Relaxed structures: MgCd2ZnO4

In MgCd2ZnO4, one Cd atom in 8 was replaced by Cu, In or Hg. All runs used one cell of 32 atoms, in which the atoms and the lattice relaxed.

MgCd2ZnO4 (C2/m), relaxed in PBEsol:
{"group": "C2/m", "cell": {"a": 10.624, "b": 3.144, "c": 5.442, "beta": 99.77}, "sites": [["Cd", "4i", 0.2478, 0, 0.2487], ["Mg", "2c", 0, 0, 0.5], ["O", "4i", 0.1101, 0.5, 0.3731], ["O", "4i", 0.1108, 0, 0.8685], ["Zn", "2b", 0, 0.5, 0]]}

MgCd2ZnO4 (C2/m), relaxed in r2SCAN+D3(BJ)-ATM:
{"group": "C2/m", "cell": {"a": 10.618, "b": 3.139, "c": 5.435, "beta": 99.79}, "sites": [["Cd", "4i", 0.2479, 0, 0.2488], ["Mg", "2c", 0, 0, 0.5], ["O", "4i", 0.1099, 0.5, 0.3734], ["O", "4i", 0.1108, 0, 0.8677], ["Zn", "2b", 0, 0.5, 0]]}

MgCd2ZnO4 (C2/m), relaxed in r2SCANh:
{"group": "C2/m", "cell": {"a": 10.608, "b": 3.14, "c": 5.437, "beta": 99.8}, "sites": [["Cd", "4i", 0.248, 0, 0.2489], ["Mg", "2c", 0, 0, 0.5], ["O", "4i", 0.1103, 0.5, 0.3733], ["O", "4i", 0.1112, 0, 0.8679], ["Zn", "2b", 0, 0.5, 0]]}

Cu substituting for Cd in MgCd2ZnO4 (C2/m), 1 in 8, spin-polarized, relaxed in r2SCAN:
32
Lattice="5.3148 -4.7446 0.0284 4.3284 1.5261 5.33 -0.9219 -6.3088 5.358" pbc="T T T"
Cd 2.421 -3.135 1.348
O 1.004 -1.376 1.922
Mg 4.865 -4.73 2.68
O 3.612 -6.336 3.343
O 3.485 -0.058 3.281
O 3.532 -3.199 3.39
Cd 1.98 -4.767 4.039
Cd 7.255 -3.209 3.993
Cd 1.959 -1.572 4.022
O 5.715 -7.877 4.629
O 5.645 -1.576 4.631
O 0.394 -6.293 4.715
O 5.595 -4.738 4.693
Zn 4.416 -3.105 5.313
Zn 4.369 -0.005 5.344
Zn 4.408 -9.499 5.407
Zn 4.334 -6.353 5.381
O 3.119 -7.961 6.053
O 8.325 -3.248 6.051
O 3.088 -1.632 6.058
O 2.818 -5.026 6.159
Cd 6.756 -7.958 6.697
Cu 1.456 -6.336 6.713
Cd 6.744 -4.788 6.691
O 5.126 -3.199 7.312
O 5.172 -9.464 7.387
O 5.182 -6.328 7.366
Mg 3.889 -7.899 8.009
Mg 3.842 -4.807 8.011
Mg 9.155 -6.424 8.06
O 7.91 -7.962 8.715
Cd 6.33 -6.339 9.406

Cu substituting for Cd in MgCd2ZnO4 (C2/m), 1 in 8, spin-polarized, relaxed in PBEsol:
32
Lattice="5.331 -4.7543 0.0071 4.3042 1.5112 5.3054 -0.92 -6.2924 5.3489" pbc="T T T"
Cd 2.43 -3.127 1.329
O 0.982 -1.392 1.939
Mg 4.872 -4.732 2.661
O 3.434 -0.069 3.169
O 3.622 -6.338 3.317
O 3.524 -3.205 3.36
Cd 1.983 -4.761 4.016
Cd 7.252 -3.223 3.959
Cd 1.956 -1.57 4.015
O 5.737 -7.872 4.608
O 5.605 -1.561 4.615
O 5.583 -4.739 4.675
O 0.415 -6.283 4.779
Zn 4.337 -6.357 5.35
Zn 4.4 -3.121 5.288
Zn 4.432 -9.5 5.381
Zn 4.354 -0.027 5.355
O 3.162 -7.995 5.991
O 8.319 -3.289 5.989
O 3.076 -1.641 6.026
O 2.829 -5.022 6.108
Cd 6.755 -7.974 6.662
Cu 1.45 -6.328 6.687
Cd 6.733 -4.801 6.653
O 5.175 -6.319 7.348
O 5.115 -3.204 7.287
O 5.157 -9.432 7.386
Mg 3.879 -7.891 7.971
Mg 9.163 -6.425 8.009
Mg 3.826 -4.803 7.961
O 7.922 -7.984 8.657
Cd 6.324 -6.349 9.361

Cu substituting for Cd in MgCd2ZnO4 (C2/m), 1 in 8, spin-polarized, relaxed in r2SCAN+D3(BJ)-ATM:
32
Lattice="5.2976 -4.7276 0.0337 4.3223 1.5236 5.3229 -0.9152 -6.288 5.3434" pbc="T T T"
Cd 2.412 -3.128 1.346
O 0.999 -1.375 1.916
Mg 4.852 -4.715 2.677
O 3.604 -6.311 3.338
O 3.487 -0.054 3.296
O 3.527 -3.187 3.386
Cd 1.977 -4.751 4.032
Cd 7.237 -3.196 3.991
Cd 1.957 -1.566 4.013
O 5.696 -7.85 4.624
O 5.637 -1.576 4.623
O 0.394 -6.273 4.691
O 5.582 -4.723 4.685
Zn 4.404 -3.099 5.307
Zn 4.36 -0.003 5.328
Zn 4.397 -9.464 5.395
Zn 4.326 -6.328 5.374
O 8.307 -3.229 6.049
O 3.086 -1.625 6.049
O 3.104 -7.921 6.052
O 2.817 -5.004 6.152
Cd 6.743 -7.926 6.689
Cu 1.456 -6.315 6.697
Cd 6.731 -4.769 6.682
O 5.116 -3.187 7.3
O 5.167 -9.44 7.365
O 5.173 -6.308 7.352
Mg 3.884 -7.872 7.997
Mg 9.139 -6.394 8.048
Mg 3.841 -4.788 8.001
O 7.894 -7.927 8.707
Cd 6.32 -6.314 9.39

Cu substituting for Cd in MgCd2ZnO4 (C2/m), 1 in 8, spin-polarized, relaxed in HSE06:
32
Lattice="5.3016 -4.7494 0.0201 4.3146 1.5336 5.3294 -0.9332 -6.3209 5.3634" pbc="T T T"
Cd 2.413 -3.138 1.349
O 1.013 -1.37 1.921
Mg 4.851 -4.735 2.678
O 3.588 -6.348 3.339
O 3.463 -0.053 3.267
O 3.512 -3.204 3.387
Cd 1.965 -4.774 4.04
Cd 7.235 -3.209 3.987
Cd 1.949 -1.574 4.019
O 5.699 -7.888 4.623
O 5.634 -1.573 4.628
O 0.396 -6.308 4.725
O 5.587 -4.742 4.688
Zn 4.402 -3.101 5.309
Zn 4.382 -9.515 5.407
Zn 4.312 -6.36 5.378
Zn 4.357 0.002 5.35
O 8.292 -3.246 6.046
O 3.089 -7.973 6.051
O 3.062 -1.632 6.062
O 2.793 -5.026 6.157
Cd 6.727 -7.967 6.692
Cu 1.441 -6.342 6.713
Cd 6.719 -4.789 6.688
O 5.111 -3.198 7.314
O 5.148 -9.473 7.39
O 5.162 -6.335 7.365
Mg 3.864 -7.909 8.008
Mg 3.818 -4.816 8.009
Mg 9.115 -6.439 8.058
O 7.872 -7.974 8.71
Cd 6.298 -6.349 9.401

Cu substituting for Cd in MgCd2ZnO4 (C2/m), 1 in 8, spin-polarized, relaxed in r2SCANh:
32
Lattice="5.2828 -4.7229 0.0373 4.3213 1.5303 5.3283 -0.9211 -6.2954 5.348" pbc="T T T"
Cd 2.405 -3.128 1.352
O 1.011 -1.367 1.91
Mg 4.84 -4.713 2.682
O 3.586 -6.312 3.344
O 3.486 -0.049 3.319
O 3.517 -3.185 3.393
Cd 1.967 -4.752 4.038
Cd 7.225 -3.19 3.999
Cd 1.952 -1.566 4.015
O 5.677 -7.848 4.632
O 5.638 -1.574 4.628
O 0.389 -6.277 4.682
O 5.575 -4.72 4.692
Zn 4.401 -3.088 5.311
Zn 4.357 0.007 5.329
Zn 4.376 -9.466 5.402
Zn 4.311 -6.327 5.382
O 3.074 -7.912 6.066
O 8.291 -3.215 6.061
O 3.077 -1.624 6.057
O 2.799 -5.007 6.162
Cd 6.727 -7.922 6.696
Cu 1.448 -6.318 6.701
Cd 6.719 -4.763 6.691
O 5.112 -3.182 7.307
O 5.161 -9.449 7.366
O 5.164 -6.31 7.356
Mg 3.871 -7.874 8.006
Mg 3.832 -4.791 8.012
Mg 9.113 -6.395 8.062
O 7.867 -7.922 8.722
Cd 6.302 -6.312 9.399

In substituting for Cd in MgCd2ZnO4 (C2/m), 1 in 8, relaxed in r2SCAN:
32
Lattice="5.3247 -4.7423 0.0205 4.3759 1.5789 5.4155 -0.9512 -6.3276 5.4021" pbc="T T T"
Cd 2.408 -3.199 1.349
O 0.911 -1.507 2.019
Mg 4.846 -4.744 2.734
Mg -0.474 -3.175 2.714
O 3.493 0.009 3.299
O 3.585 -6.331 3.387
O 3.581 -3.159 3.397
Cd 1.985 -4.732 4.038
Cd 7.288 -3.149 4.113
Cd 1.971 -1.594 4.107
O 5.656 -7.917 4.716
O 5.651 -4.73 4.728
O 5.662 -1.548 4.684
O 0.412 -6.352 4.777
Zn 4.379 -9.498 5.401
Zn 4.379 -6.322 5.409
Zn 4.399 -3.135 5.4
Zn 4.377 -0.011 5.431
O 8.432 -3.168 6.14
O 3.113 -1.576 6.136
O 2.975 -7.844 6.173
O 2.947 -4.832 6.161
Cd 6.781 -7.873 6.773
In 1.447 -6.33 6.756
Cd 6.779 -4.746 6.773
O 5.251 -9.549 7.404
O 5.163 -6.328 7.435
O 5.162 -3.175 7.429
Mg 3.892 -7.903 8.118
Mg 3.894 -4.749 8.105
O 7.958 -7.929 8.836
Cd 6.366 -6.343 9.453

In substituting for Cd in MgCd2ZnO4 (C2/m), 1 in 8, relaxed in PBEsol:
32
Lattice="5.3149 -4.7387 0.0209 4.3675 1.5768 5.4069 -0.9473 -6.321 5.3924" pbc="T T T"
Cd 2.403 -3.197 1.345
O 0.907 -1.509 2.016
Mg 4.835 -4.74 2.731
Mg -0.469 -3.168 2.707
O 3.486 0.008 3.298
O 3.576 -6.325 3.386
O 3.572 -3.157 3.395
Cd 1.983 -4.726 4.031
Cd 7.275 -3.147 4.108
Cd 1.968 -1.593 4.101
O 5.646 -7.911 4.713
O 5.641 -4.725 4.724
O 5.651 -1.546 4.681
O 0.409 -6.347 4.765
Zn 4.37 -9.486 5.393
Zn 4.373 -6.317 5.401
Zn 4.389 -3.136 5.393
Zn 4.368 -0.011 5.418
O 2.947 -4.824 6.146
O 8.419 -3.167 6.126
O 3.109 -1.574 6.121
O 2.974 -7.84 6.158
In 1.444 -6.324 6.743
Cd 6.77 -7.866 6.762
Cd 6.766 -4.743 6.762
O 5.24 -9.538 7.39
O 5.157 -6.323 7.418
O 5.155 -3.171 7.413
Mg 3.89 -7.899 8.104
Mg 3.891 -4.744 8.096
O 7.943 -7.922 8.824
Cd 6.357 -6.338 9.437

In substituting for Cd in MgCd2ZnO4 (C2/m), 1 in 8, relaxed in r2SCAN+D3(BJ)-ATM:
32
Lattice="5.3124 -4.7297 0.0201 4.3651 1.5743 5.3996 -0.9477 -6.309 5.3853" pbc="T T T"
Cd 2.401 -3.191 1.344
O 0.906 -1.504 2.013
Mg 4.835 -4.731 2.725
Mg -0.471 -3.164 2.704
O 3.487 0.009 3.291
O 3.578 -6.313 3.377
O 3.574 -3.15 3.385
Cd 1.98 -4.718 4.025
Cd 7.269 -3.141 4.101
Cd 1.966 -1.59 4.095
O 5.643 -7.896 4.701
O 5.638 -4.717 4.712
O 5.648 -1.545 4.67
O 0.411 -6.333 4.759
Zn 4.368 -9.469 5.385
Zn 4.37 -6.305 5.392
Zn 4.385 -3.131 5.385
Zn 4.366 -0.011 5.412
O 2.945 -4.815 6.142
O 8.414 -3.159 6.122
O 3.106 -1.57 6.119
O 2.971 -7.822 6.154
In 1.444 -6.312 6.735
Cd 6.766 -7.85 6.753
Cd 6.763 -4.733 6.752
O 5.238 -9.521 7.382
O 5.15 -6.31 7.413
O 5.149 -3.166 7.406
Mg 3.885 -7.882 8.093
Mg 3.886 -4.735 8.083
O 7.941 -7.907 8.809
Cd 6.352 -6.325 9.424

In substituting for Cd in MgCd2ZnO4 (C2/m), 1 in 8, relaxed in HSE06:
32
Lattice="5.306 -4.7414 0.0159 4.3649 1.5888 5.4081 -0.9765 -6.3532 5.413" pbc="T T T"
Cd 2.398 -3.201 1.352
O 0.915 -1.505 2.016
Mg 4.822 -4.747 2.731
O 3.476 0.018 3.289
O 3.553 -6.341 3.387
O 3.554 -3.159 3.393
Cd 1.963 -4.745 4.044
Cd 7.264 -3.144 4.101
Cd 1.954 -1.594 4.104
O 5.631 -7.927 4.713
O 5.63 -4.732 4.725
O 5.652 -1.542 4.679
O 0.398 -6.372 4.794
Zn 4.342 -9.523 5.405
Zn 4.349 -6.332 5.409
Zn 4.387 -3.124 5.391
Zn 4.363 -0.003 5.433
O 8.391 -3.16 6.13
O 3.084 -1.582 6.133
O 2.929 -7.866 6.179
O 2.9 -4.857 6.165
Cd 6.739 -7.888 6.771
In 1.418 -6.353 6.765
Cd 6.746 -4.75 6.769
O 5.213 -9.575 7.407
O 5.132 -6.344 7.44
O 5.142 -3.181 7.432
Mg 3.85 -7.919 8.123
Mg 9.177 -6.35 8.148
Mg 3.859 -4.761 8.098
O 7.905 -7.937 8.833
Cd 6.321 -6.352 9.453

Hg substituting for Cd in MgCd2ZnO4 (C2/m), 1 in 8, relaxed in r2SCAN:
32
Lattice="5.3479 -4.726 0.0199 4.3969 1.5762 5.3939 -0.9533 -6.3031 5.3745" pbc="T T T"
Cd 2.416 -3.145 1.353
O 0.769 -1.609 2.022
Mg 4.864 -4.725 2.711
O 3.562 -6.304 3.394
O 3.569 -3.14 3.379
O 3.607 -0.003 3.421
Cd 1.977 -1.577 4.042
Cd 1.983 -4.726 4.051
Cd 7.335 -3.151 4.068
O 0.327 -6.294 4.641
O 5.712 -7.887 4.689
O 5.724 -4.728 4.675
O 5.715 -1.573 4.702
Zn 4.394 -9.464 5.389
Zn 4.408 -6.302 5.387
Zn 4.407 -3.134 5.39
Zn 4.388 -0.004 5.413
O 3.127 -7.908 6.078
O 3.143 -4.689 6.076
O 8.426 -3.15 6.125
O 3.069 -1.579 6.099
Cd 6.805 -7.884 6.736
Hg 1.468 -6.302 6.725
Cd 6.808 -4.726 6.741
O 5.183 -9.429 7.426
O 5.219 -6.3 7.405
O 5.227 -3.147 7.41
Mg 3.921 -7.869 8.089
Mg 9.254 -6.317 8.105
Mg 3.925 -4.721 8.065
O 7.958 -7.883 8.76
Cd 6.37 -6.3 9.443

Hg substituting for Cd in MgCd2ZnO4 (C2/m), 1 in 8, relaxed in PBEsol:
32
Lattice="5.3361 -4.7201 0.0205 4.3884 1.5749 5.3847 -0.9512 -6.2959 5.3646" pbc="T T T"
Cd 2.409 -3.14 1.351
O 0.767 -1.608 2.015
Mg 4.854 -4.719 2.706
O 3.553 -6.297 3.39
O 3.561 -3.135 3.375
O 3.6 -0.001 3.42
Cd 1.98 -4.721 4.044
Cd 1.975 -1.575 4.036
Cd 7.32 -3.147 4.062
O 0.324 -6.287 4.638
O 5.697 -7.878 4.684
O 5.711 -4.722 4.67
O 5.702 -1.571 4.698
Zn 4.385 -9.454 5.379
Zn 4.399 -6.295 5.377
Zn 4.4 -3.129 5.38
Zn 4.38 -0.003 5.406
O 3.122 -7.898 6.063
O 3.14 -4.683 6.059
O 8.409 -3.145 6.112
O 3.064 -1.577 6.085
Cd 6.79 -7.875 6.723
Hg 1.466 -6.295 6.715
Cd 6.793 -4.72 6.729
O 5.173 -9.418 7.409
O 5.209 -6.292 7.391
O 5.217 -3.144 7.395
Mg 3.916 -4.716 8.05
Mg 3.911 -7.858 8.074
Mg 9.233 -6.31 8.092
O 7.94 -7.874 8.747
Cd 6.358 -6.291 9.428

Hg substituting for Cd in MgCd2ZnO4 (C2/m), 1 in 8, relaxed in r2SCAN+D3(BJ)-ATM:
32
Lattice="5.3328 -4.7125 0.0226 4.3879 1.5725 5.3808 -0.9486 -6.2859 5.3586" pbc="T T T"
Cd 2.41 -3.136 1.35
O 0.768 -1.606 2.013
Mg 4.851 -4.712 2.705
O 3.555 -6.286 3.387
O 3.563 -3.131 3.374
O 3.602 -0.001 3.419
Cd 1.979 -4.713 4.04
Cd 1.974 -1.573 4.031
Cd 7.317 -3.142 4.06
O 0.328 -6.276 4.624
O 5.696 -7.865 4.676
O 5.709 -4.714 4.663
O 5.702 -1.569 4.689
Zn 4.384 -9.438 5.375
Zn 4.398 -6.285 5.374
Zn 4.398 -3.125 5.377
Zn 4.38 -0.003 5.4
O 3.118 -7.885 6.066
O 3.136 -4.676 6.063
O 8.407 -3.14 6.113
O 3.064 -1.575 6.085
Cd 6.789 -7.861 6.72
Hg 1.467 -6.285 6.707
Cd 6.793 -4.712 6.725
O 5.171 -9.403 7.403
O 5.206 -6.283 7.385
O 5.214 -3.138 7.389
Mg 3.917 -4.708 8.044
Mg 3.913 -7.847 8.068
Mg 9.232 -6.299 8.086
O 7.941 -7.86 8.742
Cd 6.357 -6.281 9.419

Hg substituting for Cd in MgCd2ZnO4 (C2/m), 1 in 8, relaxed in HSE06:
32
Lattice="5.3334 -4.7331 0.016 4.3811 1.5786 5.3981 -0.9547 -6.3125 5.3826" pbc="T T T"
Cd 2.409 -3.152 1.353
O 0.779 -1.608 2.025
Mg 4.85 -4.732 2.711
O 3.544 -6.313 3.394
O 3.55 -3.145 3.38
O 3.584 -0.003 3.415
Cd 1.969 -1.58 4.048
Cd 1.974 -4.732 4.052
Cd 7.311 -3.155 4.068
O 0.338 -6.304 4.649
O 5.702 -7.898 4.692
O 5.713 -4.735 4.678
O 5.705 -1.575 4.703
Zn 4.378 -9.476 5.393
Zn 4.39 -6.312 5.391
Zn 4.389 -3.142 5.395
Zn 4.373 -0.004 5.415
O 3.097 -7.915 6.087
O 3.113 -4.702 6.086
O 8.392 -3.156 6.127
O 3.049 -1.58 6.106
Cd 6.783 -7.894 6.742
Hg 1.456 -6.312 6.734
Cd 6.786 -4.733 6.747
O 5.175 -9.445 7.433
O 5.206 -6.31 7.412
O 5.213 -3.153 7.416
Mg 3.904 -7.883 8.096
Mg 9.226 -6.324 8.108
Mg 3.908 -4.729 8.076
O 7.925 -7.894 8.767
Cd 6.346 -6.31 9.448

Hg substituting for Cd in MgCd2ZnO4 (C2/m), 1 in 8, relaxed in r2SCANh:
32
Lattice="5.3265 -4.7144 0.0213 4.3815 1.5733 5.3822 -0.9488 -6.2885 5.3612" pbc="T T T"
Cd 2.408 -3.139 1.35
O 0.773 -1.605 2.013
Mg 4.845 -4.714 2.705
O 3.546 -6.288 3.388
O 3.553 -3.133 3.375
O 3.59 -0.001 3.417
Cd 1.975 -4.714 4.041
Cd 1.97 -1.574 4.033
Cd 7.306 -3.143 4.06
O 0.333 -6.279 4.628
O 5.692 -7.867 4.679
O 5.705 -4.716 4.665
O 5.698 -1.57 4.691
Zn 4.377 -9.441 5.376
Zn 4.391 -6.287 5.375
Zn 4.391 -3.128 5.379
Zn 4.373 -0.003 5.4
O 3.106 -7.886 6.068
O 3.123 -4.68 6.066
O 8.393 -3.141 6.113
O 3.056 -1.575 6.086
Cd 6.781 -7.863 6.722
Hg 1.463 -6.287 6.71
Cd 6.785 -4.714 6.727
O 5.17 -9.408 7.404
O 5.203 -6.285 7.386
O 5.211 -3.14 7.39
Mg 3.911 -4.71 8.048
Mg 3.907 -7.851 8.07
Mg 9.22 -6.3 8.087
O 7.926 -7.862 8.745
Cd 6.346 -6.284 9.421
